Relaxed structures: FeCo2Ge

In FeCo2Ge, one Ge atom in 8 was replaced by Al or Si. All runs used one cell of 32 atoms, in which the atoms and the lattice relaxed.

Al substituting for Ge in FeCo2Ge (Fm-3m), 1 in 8, spin-polarized, relaxed in PBEsol:
{"group": "Fm-3m", "cell": {"a": 11.298}, "sites": [["Al", "4b", 0, 0, 0.5], ["Co", "32f", 0.1246, 0.1246, 0.1246], ["Co", "32f", 0.1258, 0.1258, 0.3742], ["Fe", "8c", 0.25, 0.25, 0.25], ["Fe", "24e", 0, 0, 0.2522], ["Ge", "4a", 0, 0, 0], ["Ge", "24d", 0, 0.25, 0.25]]}

Al substituting for Ge in FeCo2Ge (Fm-3m), 1 in 8, spin-polarized, relaxed in r2SCAN:
{"group": "Fm-3m", "cell": {"a": 11.394}, "sites": [["Al", "4b", 0, 0, 0.5], ["Co", "32f", 0.1248, 0.1248, 0.1248], ["Co", "32f", 0.1256, 0.1256, 0.3744], ["Fe", "8c", 0.25, 0.25, 0.25], ["Fe", "24e", 0, 0, 0.2516], ["Ge", "4a", 0, 0, 0], ["Ge", "24d", 0, 0.25, 0.25]]}

Si substituting for Ge in FeCo2Ge (Fm-3m), 1 in 8, spin-polarized, relaxed in PBEsol:
{"group": "Fm-3m", "cell": {"a": 11.276}, "sites": [["Co", "32f", 0.1232, 0.1232, 0.3768], ["Co", "32f", 0.1252, 0.1252, 0.1252], ["Fe", "8c", 0.25, 0.25, 0.25], ["Fe", "24e", 0, 0, 0.2506], ["Ge", "4a", 0, 0, 0], ["Ge", "24d", 0, 0.25, 0.25], ["Si", "4b", 0, 0, 0.5]]}

Si substituting for Ge in FeCo2Ge (Fm-3m), 1 in 8, spin-polarized, relaxed in r2SCAN:
{"group": "Fm-3m", "cell": {"a": 11.383}, "sites": [["Co", "32f", 0.1233, 0.1233, 0.3767], ["Co", "32f", 0.1252, 0.1252, 0.1252], ["Fe", "8c", 0.25, 0.25, 0.25], ["Fe", "24e", 0, 0, 0.2507], ["Ge", "4a", 0, 0, 0], ["Ge", "24d", 0, 0.25, 0.25], ["Si", "4b", 0, 0, 0.5]]}
